Trigonal CrNbCSi from first principles

CrNbCSi was modelled from TiNbCSi (R3m; itself made from TiNbC2 by substitution) by replacing Ti by Cr.

Method
We optimised the atoms and lattice with plane-wave PBEsol in GPAW, keeping the symmetry. For comparison we relaxed it with the machine-learned potential MACE-MPA-0.

Computing times, on virtual CPUs of a shared server
Method | k-points | One run
PBEsol (GPAW) | 14×14×14 | 6.3 min on 8 CPUs
MACE-MPA-0 | n/a | under 1 s on 1 CPU
One run is the wall time to compute the 4-atom cell from scratch, at fixed geometry with those k-points, plus any analysis of its bands, orbitals and charges, which differs between methods.

A machine-learned potential finds that this structure, once disturbed, distorts and gains at least 10 meV per atom. The density of states is a broadened average over interpolated bands, and can be 20% or more from the value at the Fermi level itself. The formation energy's elemental references include diamond-cubic C. The Fermi velocity is from interpolated bands, which at times puts it 10 to 20% too low. The spins were started parallel, and another order may lie lower.

Structure
The crystal is trigonal (R3m). Its primitive cell in POSCAR format:
CrNbCSi
1.0
1.4851 2.5723 0
-1.4851 2.5723 0
0 -1.7149 6.3883
C Si Cr Nb
1 1 1 1
Direct
0.7593 0.7593 0.278
0.2429 0.2429 0.7286
0.4741 0.4741 0.4222
0.0237 0.0237 0.0712

Properties
Property | PBEsol | MACE-MPA-0
Formation energy (eV/atom) | n/a | −0.280
Spin moment per atom (μB) | 0.11 | n/a
Volume per atom (Å³) | 12.20 | 12.45
Bulk modulus (GPa) | n/a | 165
Density of states at E_F (states/eV per atom) | 0.91 | n/a
Mean Fermi velocity (10⁵ m/s) | 2.6 | n/a

It has no band gap in PBEsol, and the states at the Fermi level are mainly Cr d and Nb d. Local-orbital vdW-DF2 in the program SIESTA disagrees on the spin moment per atom, giving 0.33 μB.

Stability
At 0 K, MACE-MPA-0 finds it unstable, with imaginary vibration in a supercell of 16 atoms (down to 83i cm⁻¹).